Crystal record: TiZrSi2 (C2/m)

TiZrSi2 was built from TiNbSi2 (C2/m; itself made from TiSi by substitution) by replacing Nb by Zr.

The geometry is from r2SCAN (our DFT code, 500 eV cutoff) under symmetry constraints. Values from PBEsol (our DFT code) follow a separate relaxation.

Computing times, on virtual CPUs of a shared AMD EPYC server
Method | k-points | One run
r2SCAN (our DFT code) | 9×9×14 | 59 s on 1 CPU
PBEsol (our DFT code) | 9×9×14 | 42 s on 1 CPU
MS-B86bl (VASP) | 9×9×14 | not given
r2SCAN (our DFT code, second run) | 9×9×14 | 39 s on 1 CPU
HSE06 (our DFT code) | 7×7×11 | 63 s on 2 CPUs
One run is the wall time to compute the 4-atom cell from scratch, at fixed geometry with those k-points, plus any analysis of its bands, orbitals and charges, which differs between methods.

A machine-learned potential finds that this structure, once disturbed, distorts and gains at least 317 meV per atom. The plasma energy is the unscreened one, from the bands' slopes on the Fermi surface, which was sampled on a fine grid of its own, and not on the k-mesh. It is not the plasmon's energy, which is shifted by transitions between bands. Among metals that have been measured, Drude fits to optical data mostly come within 10% of such values for simple and noble metals. They are up to about 40% lower for transition metals and their compounds, and lower still for strongly correlated ones. The mean over directions is a root mean square. The product ρλ of resistivity and mean free path follows from the Fermi surface alone, which was sampled on a fine grid of its own, and not on the k-mesh. It assumes one mean free path λ for all electrons, and gives neither ρ nor λ by itself. The smaller it is, the less resistivity a thin film's or wire's surfaces add. As a guide to real films it is rough: among metals that have been measured, fits to resistivity against thickness match it for some, and are larger for most, at times tenfold. The mean over directions is a harmonic one.

The crystal is monoclinic (C2/m). Its primitive cell in POSCAR format:
TiZrSi2
1.0
2.9172 -3.8498 -0.034
2.9172 3.8498 -0.034
-0.4768 0 2.9167
Si Ti Zr
2 1 1
Direct
0 0.5 0
0.5 0 0
0.5 0.5 0.5
0 0 0.5

Property | r2SCAN | PBEsol
Formation energy (eV/atom) | −0.488 | −0.578
Volume per atom (Å³) | 16.35 | 15.91
Drude plasma energy (mean over directions), in eV | 5.16 | 5.27
Resistivity times mean free path, ρλ (mean over directions), in 10⁻¹⁶ Ω m² | 11.41 | 10.67

It has no band gap in r2SCAN, and the states at the Fermi level are mainly Ti d and Zr d. It has none in HSE06 either.

At 0 K, PBEsol finds it unstable, with imaginary vibration at the zone centre (down to 85i cm⁻¹).